Relaxed structures: Pt3Sn

Hydrostatic pressure was applied to Pt3Sn. The atoms and the lattice relaxed at each pressure.

Pt3Sn (Pm-3m), at 2.5 GPa, relaxed in r2SCAN (VASP):
{"group": "Pm-3m", "cell": {"a": 4.015}, "sites": [["Pt", "3c", 0, 0.5, 0.5], ["Sn", "1a", 0, 0, 0]]}

Pt3Sn (Pm-3m), at 2.5 GPa, relaxed in PBE (CP2K):
{"group": "Pm-3m", "cell": {"a": 4.059}, "sites": [["Pt", "3c", 0, 0.5, 0.5], ["Sn", "1a", 0, 0, 0]]}

Pt3Sn (Pm-3m), at 5 GPa, relaxed in r2SCAN (VASP):
{"group": "Pm-3m", "cell": {"a": 4.001}, "sites": [["Pt", "3c", 0, 0.5, 0.5], ["Sn", "1a", 0, 0, 0]]}

Pt3Sn (Pm-3m), at 5 GPa, relaxed in PBE (CP2K):
{"group": "Pm-3m", "cell": {"a": 4.043}, "sites": [["Pt", "3c", 0, 0.5, 0.5], ["Sn", "1a", 0, 0, 0]]}

Pt3Sn (Pm-3m), at 7.5 GPa, relaxed in r2SCAN (VASP):
{"group": "Pm-3m", "cell": {"a": 3.988}, "sites": [["Pt", "3c", 0, 0.5, 0.5], ["Sn", "1a", 0, 0, 0]]}

Pt3Sn (Pm-3m), at 7.5 GPa, relaxed in PBE (CP2K):
{"group": "Pm-3m", "cell": {"a": 4.029}, "sites": [["Pt", "3c", 0, 0.5, 0.5], ["Sn", "1a", 0, 0, 0]]}
